Relaxed structures: RhAg3Zn4

One point defect at a time was put into RhAg3Zn4: Zn vacancy (next to 8 Ag and 6 Zn); Zn-on-Rh antisite; Zn-on-Ag antisite (14-fold site). The perfect cell has 32 atoms. Its lattice was held, and the atoms relaxed.

A neutral Zn vacancy (next to 8 Ag and 6 Zn) in RhAg3Zn4 (P4/mmm), 32-atom cell, relaxed in r2SCAN:
{"group": "I4mm", "cell": {"a": 6.132, "c": 25.402}, "sites": [["Ag", "8c", 0.2423, 0.2423, 0.4967], ["Ag", "8c", 0.2457, 0.2457, 0.3725], ["Ag", "8c", 0.2481, 0.2481, 0.1293], ["Rh", "8c", 0.2493, 0.2493, 0.7513], ["Zn", "2a", 0, 0, 0.0609], ["Zn", "2a", 0, 0, 0.1965], ["Zn", "2a", 0, 0, 0.3061], ["Zn", "2a", 0, 0, 0.5642], ["Zn", "2a", 0, 0, 0.6951], ["Zn", "2a", 0, 0, 0.8066], ["Zn", "2a", 0, 0, 0.9361], ["Zn", "4b", 0, 0.5, 0.0627], ["Zn", "4b", 0, 0.5, 0.1958], ["Zn", "4b", 0, 0.5, 0.3067], ["Zn", "4b", 0, 0.5, 0.4347]]}

A neutral Zn vacancy (next to 8 Ag and 6 Zn) in RhAg3Zn4 (P4/mmm), 32-atom cell, relaxed in PBEsol:
{"group": "I4mm", "cell": {"a": 6.106, "c": 25.086}, "sites": [["Ag", "8c", 0.2417, 0.2417, 0.4966], ["Ag", "8c", 0.2452, 0.2452, 0.3728], ["Ag", "8c", 0.2477, 0.2477, 0.129], ["Rh", "8c", 0.2489, 0.2489, 0.7513], ["Zn", "2a", 0, 0, 0.0604], ["Zn", "2a", 0, 0, 0.1959], ["Zn", "2a", 0, 0, 0.3067], ["Zn", "2a", 0, 0, 0.5644], ["Zn", "2a", 0, 0, 0.6942], ["Zn", "2a", 0, 0, 0.8078], ["Zn", "2a", 0, 0, 0.9361], ["Zn", "4b", 0, 0.5, 0.0625], ["Zn", "4b", 0, 0.5, 0.1951], ["Zn", "4b", 0, 0.5, 0.3075], ["Zn", "4b", 0, 0.5, 0.4349]]}

A neutral Zn-on-Rh antisite in RhAg3Zn4 (P4/mmm), 32-atom cell, relaxed in r2SCAN:
{"group": "I4/mmm", "cell": {"a": 6.132, "c": 25.402}, "sites": [["Ag", "4d", 0, 0.5, 0.25], ["Ag", "4e", 0, 0, 0.1158], ["Ag", "4e", 0, 0, 0.2573], ["Ag", "4e", 0, 0, 0.3738], ["Ag", "8g", 0, 0.5, 0.1211], ["Rh", "2b", 0, 0, 0.5], ["Rh", "4c", 0, 0.5, 0], ["Zn", "2a", 0, 0, 0], ["Zn", "16m", 0.2356, 0.2356, 0.1858], ["Zn", "16m", 0.2428, 0.2428, 0.4435]]}

A neutral Zn-on-Rh antisite in RhAg3Zn4 (P4/mmm), 32-atom cell, relaxed in PBEsol:
{"group": "I4/mmm", "cell": {"a": 6.106, "c": 25.086}, "sites": [["Ag", "4d", 0, 0.5, 0.25], ["Ag", "4e", 0, 0, 0.1162], ["Ag", "4e", 0, 0, 0.257], ["Ag", "4e", 0, 0, 0.3739], ["Ag", "8g", 0, 0.5, 0.1212], ["Rh", "2b", 0, 0, 0.5], ["Rh", "4c", 0, 0.5, 0], ["Zn", "2a", 0, 0, 0], ["Zn", "16m", 0.2364, 0.2364, 0.1859], ["Zn", "16m", 0.2431, 0.2431, 0.4429]]}

A neutral Zn-on-Ag antisite (14-fold site) in RhAg3Zn4 (P4/mmm), 32-atom cell, relaxed in r2SCAN:
{"group": "I4mm", "cell": {"a": 6.132, "c": 25.402}, "sites": [["Ag", "2a", 0, 0, 0.2598], ["Ag", "2a", 0, 0, 0.3775], ["Ag", "2a", 0, 0, 0.6243], ["Ag", "2a", 0, 0, 0.7402], ["Ag", "2a", 0, 0, 0.8832], ["Ag", "4b", 0, 0.5, 0.1208], ["Ag", "4b", 0, 0.5, 0.2492], ["Ag", "4b", 0, 0.5, 0.3792], ["Rh", "2a", 0, 0, 0.0044], ["Rh", "2a", 0, 0, 0.4986], ["Rh", "4b", 0, 0.5, 0.0005], ["Zn", "2a", 0, 0, 0.1134], ["Zn", "8c", 0.2303, 0.2303, 0.1845], ["Zn", "8c", 0.2346, 0.2346, 0.814], ["Zn", "8c", 0.2444, 0.2444, 0.5557], ["Zn", "8c", 0.2482, 0.2482, 0.9457]]}

A neutral Zn-on-Ag antisite (14-fold site) in RhAg3Zn4 (P4/mmm), 32-atom cell, relaxed in PBEsol:
{"group": "I4mm", "cell": {"a": 6.106, "c": 25.086}, "sites": [["Ag", "2a", 0, 0, 0.259], ["Ag", "2a", 0, 0, 0.3775], ["Ag", "2a", 0, 0, 0.6245], ["Ag", "2a", 0, 0, 0.7412], ["Ag", "2a", 0, 0, 0.8826], ["Ag", "4b", 0, 0.5, 0.1209], ["Ag", "4b", 0, 0.5, 0.2493], ["Ag", "4b", 0, 0.5, 0.3791], ["Rh", "2a", 0, 0, 0.0042], ["Rh", "2a", 0, 0, 0.4984], ["Rh", "4b", 0, 0.5, 0.0005], ["Zn", "2a", 0, 0, 0.1138], ["Zn", "8c", 0.232, 0.232, 0.1847], ["Zn", "8c", 0.2363, 0.2363, 0.814], ["Zn", "8c", 0.2443, 0.2443, 0.5563], ["Zn", "8c", 0.2483, 0.2483, 0.9448]]}
